Crystal record: MnFePtNi5 (Pmmm)

The starting structure is that of Ni3Fe (Pm-3m), with 1/6 of the Ni replaced by Pt and 1/2 of the Fe replaced by Mn in one ordered arrangement.

Method
We optimised the atoms and lattice with plane-wave PBEsol in VASP, keeping the symmetry. For comparison we relaxed it with the machine-learned potential SevenNet-0.

Computing times, on virtual CPUs of a shared server
Method | k-points | One run
PBEsol (VASP) | 10×7×7 | 3.5 min on 6 CPUs
SevenNet-0 | n/a | under 1 s on 1 CPU
One run is the wall time to compute the 8-atom cell from scratch, at fixed geometry with those k-points, plus any analysis of its bands, orbitals and charges, which differs between methods.

The density of states is a broadened average over interpolated bands, and can be 20% or more from the value at the Fermi level itself. The formation energy's elemental references include antiferromagnetic fcc Mn. Bulk MnFePtNi5 was computed with parallel spins. At its relaxed geometry under PBEsol, one antiparallel start ends about 45 meV per magnetic atom higher, and no other order was tried.

Structure
The crystal is orthorhombic (Pmmm). Its primitive cell in JSON:
{"lattice_angstrom": [[3.5581, 0.0, 0.0], [0.0, 5.0571, 0.0], [0.0, 0.0, 5.0748]], "species": ["Mn", "Fe", "Ni", "Ni", "Ni", "Ni", "Ni", "Pt"], "fractional": [[0.0, 0.5, 0.5], [0.0, 0.0, 0.0], [0.0, 0.5, 0.0], [0.5, 0.254, 0.7601], [0.5, 0.254, 0.2399], [0.5, 0.746, 0.2399], [0.5, 0.746, 0.7601], [0.0, 0.0, 0.5]]}

Properties
Formation energy (eV/atom): PBEsol gives −0.127, SevenNet-0 gives −0.071
Spin moment per atom (μB): PBEsol gives 1.20
Volume per atom (Å³): PBEsol gives 11.41, SevenNet-0 gives 11.85
Bulk modulus (GPa): SevenNet-0 gives 160
Density of states at E_F (states/eV per atom): PBEsol gives 0.74

It has no band gap in PBEsol, and the states at the Fermi level are mainly Ni d.

Stability
At 0 K, SevenNet-0 finds no imaginary vibration in a supercell of 64 atoms.